Computed properties of ZrPbS3Se (Cmc21)

This crystal was built from ZrGeS3Se (Cmc21) by replacing Ge by Pb.

How was it computed?
Our DFT code relaxed the cell in r2SCAN+D3(BJ), with our DFT code's soft PAW datasets, plane waves to 500 eV, Gaussian smearing of 0.02 eV. A copy was also relaxed with the hybrid HSE06+D3(BJ) (our DFT code) and rVV10 (our DFT code).

Computing times, on virtual CPUs of a shared AMD EPYC server
Method | k-points | One run
r2SCAN+D3(BJ) (our DFT code) | 6×6×2 | 80 s on 1 CPU
rVV10 (our DFT code) | 6×6×2 | 53 s on 1 CPU
DD-RSH-CAM (VASP) | 4×4×1 | not given
HSE06+D3(BJ) (our DFT code) | 5×5×2 | 1.8 min on 2 CPUs
One run is the wall time to compute the 12-atom cell from scratch, at fixed geometry with those k-points, plus any analysis of its bands, orbitals and charges, which differs between methods. One run of DD-RSH-CAM (VASP) leaves out the run for its permittivity. Semilocal runs correct the energies, forces and stresses of HSE06+D3(BJ) (our DFT code) for a coarse k-mesh, and a single run's time leaves them out.

An atom moved by 0.9 Å as the cell relaxed, so its bonds may not be those that it was built with. Spin-orbit coupling is left out of the properties listed below, though the crystal holds Pb. The formation energy's elemental references include the S8 molecule. HSE06+D3(BJ) (our DFT code): In tests on layered crystals, this functional made a layer's own lattice about 1% too small, and put the layers about 3% too close. The HSE06+D3(BJ) k-mesh is coarse, which can put its gap about 0.05 eV off.

Where are the atoms?
The crystal is orthorhombic, Cmc21 (No. 36), with a = 3.731 Å, b = 13.921 Å, c = 11.434 Å. Its sites are S 4a (0, 0.0671, 0.2190), 4a (0, 0.3839, 0.3526), 4a (0, 0.4858, 0.4843); Pb 4a (0, 0.6752, 0.3119); Se 4a (0, 0.2259, 0.5903); Zr 4a (0, 0.1473, 0.0150).

What does the calculation predict?
Property | Method and value
Band gap (eV) | r2SCAN+D3(BJ) gives 1.11, HSE06+D3(BJ) gives 1.25, rVV10 gives 0.88
Formation energy (eV/atom) | r2SCAN+D3(BJ) gives −1.065, HSE06+D3(BJ) gives −1.048, rVV10 gives −0.926
Volume per atom (Å³) | r2SCAN+D3(BJ) gives 24.74, HSE06+D3(BJ) gives 23.00, rVV10 gives 25.56
Bulk modulus (GPa) | rVV10 gives 25

In r2SCAN+D3(BJ) the gap is indirect; the valence edge is mainly S p and Se p; the conduction edge is mainly Zr d. The hybrid DD-RSH-CAM in the program VASP disagrees on the band gap, giving 1.69 eV.

What is known of its stability?
At 0 K, r2SCAN+D3(BJ) finds no imaginary vibration at the zone centre.